Relaxed structures: Fe

Films of Fe with (001) faces were cut to different thicknesses. Each has the bulk's composition, and bare surfaces. The in-plane lattice was held at the bulk's, and all atoms relaxed.

The (001) surface of Fe (Pm-3n), 5.0 Å film, spin-polarized, relaxed in r2SCAN:
9
Lattice="4.5778 0 0 0 4.5778 0 0 0 17.438" pbc="T T F"
Fe 0 2.289 6.423
Fe 0 0 7.439
Fe 2.289 1.156 7.697
Fe 2.289 3.421 7.697
Fe 0 2.289 8.719
Fe 1.132 0 9.741
Fe 3.445 0 9.741
Fe 2.289 2.289 10
Fe 0 2.289 11.015

The (001) surface of Fe (Pm-3n), 5.0 Å film, spin-polarized, relaxed in PBEsol:
9
Lattice="4.4381 0 0 0 4.4381 0 0 0 17.438" pbc="T T F"
Fe 0 2.219 6.477
Fe 0 0 7.478
Fe 2.219 1.122 7.698
Fe 2.219 3.316 7.698
Fe 0 2.219 8.719
Fe 1.097 0 9.74
Fe 3.341 0 9.74
Fe 2.219 2.219 9.96
Fe 0 2.219 10.961

The (001) surface of Fe (Pm-3n), 7.2 Å film, spin-polarized, relaxed in r2SCAN:
13
Lattice="4.5778 0 0 0 4.5778 0 0 0 19.6571" pbc="T T F"
Fe 0 2.289 6.38
Fe 0 0 7.458
Fe 2.289 1.147 7.653
Fe 2.289 3.431 7.653
Fe 0 2.289 8.642
Fe 1.138 0 9.829
Fe 3.44 0 9.829
Fe 2.289 2.289 9.829
Fe 0 2.289 11.015
Fe 2.289 1.147 12.004
Fe 2.289 3.431 12.004
Fe 0 0 12.199
Fe 0 2.289 13.277

The (001) surface of Fe (Pm-3n), 7.2 Å film, spin-polarized, relaxed in PBEsol:
13
Lattice="4.4381 0 0 0 4.4381 0 0 0 19.6571" pbc="T T F"
Fe 0 2.219 6.458
Fe 0 0 7.517
Fe 2.219 1.107 7.669
Fe 2.219 3.331 7.669
Fe 0 2.219 8.689
Fe 1.098 0 9.829
Fe 3.34 0 9.829
Fe 2.219 2.219 9.829
Fe 0 2.219 10.969
Fe 2.219 1.107 11.988
Fe 2.219 3.331 11.988
Fe 0 0 12.14
Fe 0 2.219 13.199

The (001) surface of Fe (Pm-3n), 9.4 Å film, spin-polarized, relaxed in r2SCAN:
17
Lattice="4.5778 0 0 0 4.5778 0 0 0 21.8761" pbc="T T F"
Fe 0 2.289 6.35
Fe 0 0 7.4
Fe 2.289 1.149 7.642
Fe 2.289 3.428 7.642
Fe 0 2.289 8.604
Fe 1.143 0 9.768
Fe 3.435 0 9.768
Fe 2.289 2.289 9.865
Fe 0 2.289 10.938
Fe 0 0 12.011
Fe 2.289 1.146 12.108
Fe 2.289 3.432 12.108
Fe 0 2.289 13.272
Fe 1.14 0 14.234
Fe 3.438 0 14.234
Fe 2.289 2.289 14.476
Fe 0 2.289 15.526

The (001) surface of Fe (Pm-3n), 9.4 Å film, spin-polarized, relaxed in PBEsol:
17
Lattice="4.4381 0 0 0 4.4381 0 0 0 21.8761" pbc="T T F"
Fe 0 2.219 6.48
Fe 0 0 7.526
Fe 2.219 1.111 7.673
Fe 2.219 3.327 7.673
Fe 0 2.219 8.697
Fe 1.105 0 9.814
Fe 3.333 0 9.814
Fe 2.219 2.219 9.85
Fe 0 2.219 10.938
Fe 0 0 12.026
Fe 2.219 1.114 12.063
Fe 2.219 3.324 12.063
Fe 0 2.219 13.179
Fe 1.108 0 14.203
Fe 3.33 0 14.203
Fe 2.219 2.219 14.35
Fe 0 2.219 15.397

The (001) surface of Fe (Pm-3n), 11.6 Å film, spin-polarized, relaxed in r2SCAN:
21
Lattice="4.5778 0 0 0 4.5778 0 0 0 24.0951" pbc="T T F"
Fe 0 2.289 6.318
Fe 0 0 7.377
Fe 2.289 1.148 7.611
Fe 2.289 3.429 7.611
Fe 0 2.289 8.572
Fe 1.14 0 9.75
Fe 3.438 0 9.75
Fe 2.289 2.289 9.824
Fe 0 2.289 10.899
Fe 0 0 12.048
Fe 2.289 1.138 12.048
Fe 2.289 3.439 12.048
Fe 0 2.289 13.196
Fe 1.14 0 14.345
Fe 3.438 0 14.345
Fe 2.289 2.289 14.271
Fe 0 2.289 15.523
Fe 2.289 1.148 16.484
Fe 2.289 3.429 16.484
Fe 0 0 16.718
Fe 0 2.289 17.777

The (001) surface of Fe (Pm-3n), 11.6 Å film, spin-polarized, relaxed in PBEsol:
21
Lattice="4.4381 0 0 0 4.4381 0 0 0 24.0951" pbc="T T F"
Fe 0 2.219 6.467
Fe 0 0 7.521
Fe 2.219 1.11 7.674
Fe 2.219 3.328 7.674
Fe 0 2.219 8.693
Fe 1.103 0 9.818
Fe 3.335 0 9.818
Fe 2.219 2.219 9.848
Fe 0 2.219 10.939
Fe 0 0 12.048
Fe 2.219 1.107 12.048
Fe 2.219 3.331 12.048
Fe 0 2.219 13.156
Fe 2.219 2.219 14.247
Fe 1.103 0 14.277
Fe 3.335 0 14.277
Fe 0 2.219 15.403
Fe 2.219 1.11 16.422
Fe 2.219 3.328 16.422
Fe 0 0 16.574
Fe 0 2.219 17.628
